Relaxed structures: TiMoPtSi3

In TiMoPtSi3, every Mo atom was replaced by Nb or W. Each began in the structure of TiMoPtSi3, and the atoms and the lattice relaxed within its symmetry.

TiNbPtSi3 (Amm2), unstable to distortion according to a learned potential, relaxed in r2SCAN (VASP):
{"group": "Amm2", "cell": {"a": 3.473, "b": 3.455, "c": 15.721}, "sites": [["Nb", "2b", 0.5, 0, 0.1185], ["Pt", "2b", 0.5, 0, 0.4529], ["Si", "2a", 0, 0, 0.2471], ["Si", "2a", 0, 0, 0.5587], ["Si", "2b", 0.5, 0, 0.7467], ["Ti", "2a", 0, 0, 0.8761]]}

TiWPtSi3 (Amm2), unstable to distortion according to a learned potential, relaxed in r2SCAN (VASP):
{"group": "Amm2", "cell": {"a": 3.283, "b": 4.048, "c": 13.123}, "sites": [["Pt", "2b", 0.5, 0, 0.561], ["Si", "2a", 0, 0, 0.4319], ["Si", "2a", 0, 0, 0.7455], ["Si", "2b", 0.5, 0, 0.2631], ["Ti", "2a", 0, 0, 0.1026], ["W", "2b", 0.5, 0, 0.8959]]}
